Crystal record: Ta6HfC7 (Immm)

Ta6HfC7 was built from Ta6NbC7 (Immm; itself made from TaC by substitution) by replacing Nb by Hf.

Method
The geometry is from r2SCAN (our DFT code, 500 eV cutoff) under symmetry constraints. Values from PBEsol (our DFT code) and the machine-learned potential PET-OMAD-S follow a separate relaxation.

Computing times, on virtual CPUs of a shared Intel Xeon (Granite Rapids) server
Method | k-points | One run
r2SCAN (our DFT code) | 10×10×10 | 4.9 min on 4 CPUs
r2SCAN (VASP) | 10×10×10 | not given
PBEsol (our DFT code) | 10×10×10 | 4.1 min on 2 CPUs
r2SCAN+rVV10 (our DFT code) | 10×10×10 | 2.9 min on 4 CPUs
PET-OMAD-S | n/a | under 1 s on 1 CPU
One run is the wall time to compute the 14-atom cell from scratch, at fixed geometry with those k-points, plus any analysis of its bands, orbitals and charges, which differs between methods.

The formation energy's elemental references include diamond-cubic C. The density of states is a broadened average over interpolated bands, and can be 20% or more from the value at the Fermi level itself.

Structure
{"space_group": "Immm (No. 71)", "abc_angstrom": [3.17, 4.488, 22.182], "angles": [90, 90, 90], "sites": [["C", "4j", 0, 0.5, 0.1435], ["C", "4j", 0.5, 0, 0.2148], ["C", "4j", 0.5, 0, 0.0736], ["C", "2d", 0, 0.5, 0], ["Hf", "2a", 0, 0, 0], ["Ta", "4i", 0, 0, 0.1442], ["Ta", "4i", 0, 0, 0.2852], ["Ta", "4i", 0, 0, 0.428]]}

Properties
Method | Formation energy (eV/atom) | Volume per atom (Å³) | Bulk modulus (GPa) | Density of states within 0.4 eV of E_F (states/eV per atom)
r2SCAN | −0.809 | 11.27 | n/a | 0.29
PBEsol | −0.741 | 11.09 | n/a | 0.30
PET-OMAD-S | −0.751 | 11.09 | 296 | n/a

It has no band gap in r2SCAN, and the states at the Fermi level are mainly Ta d.

Stability
At 0 K, PET-OMAD-S finds no imaginary vibration in a supercell of 56 atoms.